Monoclinic AgGaPBr from first principles

This crystal was built from AgGaPI (Cc; itself made from AgGaS2 by substitution) by replacing I by Br.

We optimised the atoms and lattice with plane-wave PBE in VASP, keeping the symmetry. We then ran the hybrid HSE06@PBE (GPAW) and r2SCAN (GPAW) on the result.

Computing times, on virtual CPUs of a shared server
Method | k-points | One run
PBE (VASP) | 5×5×4 | not given
r2SCAN (GPAW) | 5×5×4 | 5.3 min on 2 CPUs
HSE06@PBE (GPAW) | 3×3×3 | 2.6 min on 2 CPUs
One run is the wall time to compute the 8-atom cell from scratch, at fixed geometry with those k-points, plus any analysis of its bands, orbitals and charges, which differs between methods.

An atom moved by 1.4 Å as the cell relaxed, so its bonds may not be those that it was built with. The cell's proportions changed by 29% as it relaxed. The formation energy's elemental references include the Br2 molecule and orthorhombic P. In PBE, the valence edge lies off the points of symmetry and was only roughly located, which at times puts the hole mass 10% or more off.

Band gap (eV): PBE gives 1.84, HSE06@PBE gives 2.79, r2SCAN gives 2.21
Formation energy (eV/atom): PBE gives −0.315
Volume per atom (Å³): PBE gives 31.75
Harmonic-mean electron mass (m_e): PBE gives 0.288, r2SCAN gives 0.308
Harmonic-mean hole mass (m_e): PBE gives 1.28, r2SCAN gives 1.31

In PBE the gap is indirect; the valence edge is mainly Ag d, Br p and P p. Local-orbital revPBE+D3(BJ) in the program CP2K has no result, as its relaxation didn't settle in 14 steps.

The machine-learned potential SevenNet-0 relaxes the crystal into a higher symmetry, or very nearly so.

The crystal is monoclinic (Cc). Its primitive cell in POSCAR format:
AgGaPBr
1.0
5.2693 -4.3863 0.4782
5.2693 4.3863 0.4782
-4.5668 0 5.0797
P Ga Ag Br
2 2 2 2
Direct
0.5422 0.8162 0.7941
0.8162 0.5422 0.2941
0.564 0.7358 0.0966
0.7358 0.564 0.5966
0.7002 0.1758 0.9802
0.1758 0.7002 0.4802
0.2074 0.8024 0.104
0.8024 0.2074 0.604

Ga has 1 Br at 2.43 and 2 P at 2.29 to 2.31 Å.